Relaxed structures: Cs3AgTe

A uniaxial stress strained Cs3AgTe along [0001]. Positive strain is tensile. Indices refer to the conventional cell of the ordered crystal (P63/m). The atoms and the rest of the lattice relaxed, so that the only stress is the imposed one.

Cs3AgTe (P63/m), relaxed in PBEsol (our DFT code):
{"group": "P6_3/m", "cell": {"a": 9.845, "c": 5.521}, "sites": [["Ag", "2a", 0, 0, 0.25], ["Cs", "6h", 0.0803, 0.3817, 0.75], ["Te", "2c", "1/3", "2/3", 0.25]]}

Cs3AgTe (P63/m), relaxed in LDA (VASP):
{"group": "P6_3/m", "cell": {"a": 9.639, "c": 5.41}, "sites": [["Ag", "2a", 0, 0, 0.25], ["Cs", "6h", 0.0791, 0.3797, 0.75], ["Te", "2c", "1/3", "2/3", 0.25]]}

Cs3AgTe (P63/m), relaxed in HSE06 (our DFT code):
{"group": "P6_3/m", "cell": {"a": 10.112, "c": 5.704}, "sites": [["Ag", "2a", 0, 0, 0.25], ["Cs", "6h", 0.0815, 0.6957, 0.75], ["Te", "2c", "1/3", "2/3", 0.25]]}

Cs3AgTe (P63/m), relaxed in WC (SIESTA):
{"group": "P6_3/m", "cell": {"a": 9.754, "c": 5.398}, "sites": [["Ag", "2a", 0, 0, 0.25], ["Cs", "6h", 0.0791, 0.3785, 0.75], ["Te", "2c", "1/3", "2/3", 0.25]]}

Cs3AgTe (P63/m), -0.5% uniaxial strain along [0001], relaxed in r2SCAN (our DFT code):
{"group": "P6_3/m", "cell": {"a": 10.065, "c": 5.59}, "sites": [["Ag", "2a", 0, 0, 0.25], ["Cs", "6h", 0.0797, 0.3812, 0.75], ["Te", "2c", "1/3", "2/3", 0.25]]}

Cs3AgTe (P63/m), -0.5% uniaxial strain along [0001], relaxed in PBEsol (our DFT code):
{"group": "P6_3/m", "cell": {"a": 9.857, "c": 5.493}, "sites": [["Ag", "2a", 0, 0, 0.25], ["Cs", "6h", 0.0799, 0.3813, 0.75], ["Te", "2c", "1/3", "2/3", 0.25]]}

Cs3AgTe (P63/m), -0.5% uniaxial strain along [0001], relaxed in LDA (VASP):
{"group": "P6_3/m", "cell": {"a": 9.65, "c": 5.382}, "sites": [["Ag", "2a", 0, 0, 0.25], ["Cs", "6h", 0.0786, 0.3792, 0.75], ["Te", "2c", "1/3", "2/3", 0.25]]}

Cs3AgTe (P63/m), -0.5% uniaxial strain along [0001], relaxed in r2SCAN-L (VASP):
{"group": "P6_3/m", "cell": {"a": 10.026, "c": 5.619}, "sites": [["Ag", "2a", 0, 0, 0.25], ["Cs", "6h", 0.0803, 0.384, 0.75], ["Te", "2c", "1/3", "2/3", 0.25]]}

Cs3AgTe (P63/m), -0.5% uniaxial strain along [0001], relaxed in HSE06 (our DFT code):
{"group": "P6_3/m", "cell": {"a": 10.121, "c": 5.675}, "sites": [["Ag", "2a", 0, 0, 0.25], ["Cs", "6h", 0.0812, 0.3855, 0.75], ["Te", "2c", "1/3", "2/3", 0.25]]}

Cs3AgTe (P63/m), -1% uniaxial strain along [0001], relaxed in r2SCAN (our DFT code):
{"group": "P6_3/m", "cell": {"a": 10.075, "c": 5.562}, "sites": [["Ag", "2a", 0, 0, 0.25], ["Cs", "6h", 0.0792, 0.6984, 0.75], ["Te", "2c", "1/3", "2/3", 0.25]]}

Cs3AgTe (P63/m), -1% uniaxial strain along [0001], relaxed in PBEsol (our DFT code):
{"group": "P6_3/m", "cell": {"a": 9.869, "c": 5.465}, "sites": [["Ag", "2a", 0, 0, 0.25], ["Cs", "6h", 0.0794, 0.6985, 0.75], ["Te", "2c", "1/3", "2/3", 0.25]]}

Cs3AgTe (P63/m), -1% uniaxial strain along [0001], relaxed in LDA (VASP):
{"group": "P6_3/m", "cell": {"a": 9.661, "c": 5.355}, "sites": [["Ag", "2a", 0, 0, 0.25], ["Cs", "6h", 0.078, 0.3787, 0.75], ["Te", "2c", "1/3", "2/3", 0.25]]}

Cs3AgTe (P63/m), -1% uniaxial strain along [0001], relaxed in HSE06 (our DFT code):
{"group": "P6_3/m", "cell": {"a": 10.131, "c": 5.647}, "sites": [["Ag", "2a", 0, 0, 0.25], ["Cs", "6h", 0.081, 0.6958, 0.75], ["Te", "2c", "1/3", "2/3", 0.25]]}

Cs3AgTe (P63/m), -1.5% uniaxial strain along [0001], relaxed in r2SCAN (our DFT code):
{"group": "P6_3/m", "cell": {"a": 10.087, "c": 5.534}, "sites": [["Ag", "2a", 0, 0, 0.25], ["Cs", "6h", 0.0788, 0.3805, 0.75], ["Te", "2c", "1/3", "2/3", 0.25]]}

Cs3AgTe (P63/m), -1.5% uniaxial strain along [0001], relaxed in PBEsol (our DFT code):
{"group": "P6_3/m", "cell": {"a": 9.882, "c": 5.438}, "sites": [["Ag", "2a", 0, 0, 0.25], ["Cs", "6h", 0.079, 0.6984, 0.75], ["Te", "2c", "1/3", "2/3", 0.25]]}

Cs3AgTe (P63/m), -1.5% uniaxial strain along [0001], relaxed in LDA (VASP):
{"group": "P6_3/m", "cell": {"a": 9.672, "c": 5.328}, "sites": [["Ag", "2a", 0, 0, 0.25], ["Cs", "6h", 0.0774, 0.3782, 0.75], ["Te", "2c", "1/3", "2/3", 0.25]]}

Cs3AgTe (P63/m), -1.5% uniaxial strain along [0001], relaxed in r2SCAN-L (VASP):
{"group": "P6_3/m", "cell": {"a": 10.047, "c": 5.563}, "sites": [["Ag", "2a", 0, 0, 0.25], ["Cs", "6h", 0.0795, 0.3833, 0.75], ["Te", "2c", "1/3", "2/3", 0.25]]}

Cs3AgTe (P63/m), -1.5% uniaxial strain along [0001], relaxed in HSE06 (our DFT code):
{"group": "P6_3/m", "cell": {"a": 10.141, "c": 5.618}, "sites": [["Ag", "2a", 0, 0, 0.25], ["Cs", "6h", 0.0807, 0.6959, 0.75], ["Te", "2c", "1/3", "2/3", 0.25]]}

Cs3AgTe (P63/m), -1.5% uniaxial strain along [0001], relaxed in WC (SIESTA):
{"group": "P6_3/m", "cell": {"a": 9.8, "c": 5.317}, "sites": [["Ag", "2a", 0, 0, 0.25], ["Cs", "6h", 0.0776, 0.3777, 0.75], ["Te", "2c", "1/3", "2/3", 0.25]]}

Cs3AgTe (P63/m), -1.5% uniaxial strain along [0001], other dimensions held, relaxed in r2SCAN (our DFT code):
{"group": "P6_3/m", "cell": {"a": 10.053, "c": 5.534}, "sites": [["Ag", "2a", 0, 0, 0.25], ["Cs", "6h", 0.0789, 0.6983, 0.75], ["Te", "2c", "1/3", "2/3", 0.25]]}

Cs3AgTe (P63/m), -1.5% uniaxial strain along [0001], other dimensions held, relaxed in PBEsol (our DFT code):
{"group": "P6_3/m", "cell": {"a": 9.846, "c": 5.438}, "sites": [["Ag", "2a", 0, 0, 0.25], ["Cs", "6h", 0.0791, 0.3807, 0.75], ["Te", "2c", "1/3", "2/3", 0.25]]}

Cs3AgTe (P63/m), -1.5% uniaxial strain along [0001], other dimensions held, relaxed in LDA (VASP):
{"group": "P6_3/m", "cell": {"a": 9.64, "c": 5.328}, "sites": [["Ag", "2a", 0, 0, 0.25], ["Cs", "6h", 0.0776, 0.3784, 0.75], ["Te", "2c", "1/3", "2/3", 0.25]]}

Cs3AgTe (P63/m), -1.5% uniaxial strain along [0001], other dimensions held, relaxed in r2SCAN-L (VASP):
{"group": "P6_3/m", "cell": {"a": 10.018, "c": 5.563}, "sites": [["Ag", "2a", 0, 0, 0.25], ["Cs", "6h", 0.0796, 0.6964, 0.75], ["Te", "2c", "1/3", "2/3", 0.25]]}

Cs3AgTe (P63/m), -1.5% uniaxial strain along [0001], other dimensions held, relaxed in HSE06 (our DFT code):
{"group": "P6_3/m", "cell": {"a": 10.111, "c": 5.618}, "sites": [["Ag", "2a", 0, 0, 0.25], ["Cs", "6h", 0.0807, 0.6959, 0.75], ["Te", "2c", "1/3", "2/3", 0.25]]}
